Relaxed structures: HfNbTi2O8

Biaxial strain was applied to HfNbTi2O8 in the (100) plane. Positive strain is tensile. The atoms and the rest of the lattice relaxed, so that the only stress is the imposed one.

HfNbTi2O8 (P422), -0.8% biaxial strain in the (100) plane, spin-polarized, relaxed in PBEsol (VASP) (doubtful: the cells may differ in a second way, such as a distortion that only some of them made, so their differences needn't come from the stated change):
{"group": "P222", "cell": {"a": 4.799, "b": 4.962, "c": 5.049}, "sites": [["Hf", "1f", 0.5, 0, 0.5], ["Nb", "1e", 0.5, 0.5, 0], ["O", "4u", 0.248, 0.2943, 0.3039], ["O", "4u", 0.2689, 0.2049, 0.8112], ["Ti", "1a", 0, 0, 0], ["Ti", "1g", 0, 0.5, 0.5]]}

HfNbTi2O8 (P422), -1.6% biaxial strain in the (100) plane, spin-polarized, relaxed in PBEsol (VASP) (doubtful: the cells may differ in a second way, such as a distortion that only some of them made, so their differences needn't come from the stated change):
{"group": "P222", "cell": {"a": 4.761, "b": 4.922, "c": 5.083}, "sites": [["Hf", "1f", 0.5, 0, 0.5], ["Nb", "1e", 0.5, 0.5, 0], ["O", "4u", 0.2463, 0.2916, 0.3046], ["O", "4u", 0.2697, 0.2065, 0.8122], ["Ti", "1a", 0, 0, 0], ["Ti", "1g", 0, 0.5, 0.5]]}

HfNbTi2O8 (P422), -2.4% biaxial strain in the (100) plane, spin-polarized, relaxed in PBEsol (VASP) (doubtful: the cells may differ in a second way, such as a distortion that only some of them made, so their differences needn't come from the stated change):
{"group": "P222", "cell": {"a": 4.722, "b": 4.882, "c": 5.118}, "sites": [["Hf", "1f", 0.5, 0, 0.5], ["Nb", "1e", 0.5, 0.5, 0], ["O", "4u", 0.2449, 0.2896, 0.305], ["O", "4u", 0.2704, 0.2076, 0.8128], ["Ti", "1a", 0, 0, 0], ["Ti", "1g", 0, 0.5, 0.5]]}

HfNbTi2O8 (P422), -2.4% biaxial strain in the (100) plane, other dimensions held, spin-polarized, relaxed in PBEsol (VASP) (doubtful: the cells may differ in a second way, such as a distortion that only some of them made, so their differences needn't come from the stated change):
{"group": "P222", "cell": {"a": 4.722, "b": 4.882, "c": 5.002}, "sites": [["Hf", "1f", 0.5, 0, 0.5], ["Nb", "1e", 0.5, 0.5, 0], ["O", "4u", 0.2454, 0.2926, 0.2976], ["O", "4u", 0.27, 0.2075, 0.8065], ["Ti", "1a", 0, 0, 0], ["Ti", "1g", 0, 0.5, 0.5]]}
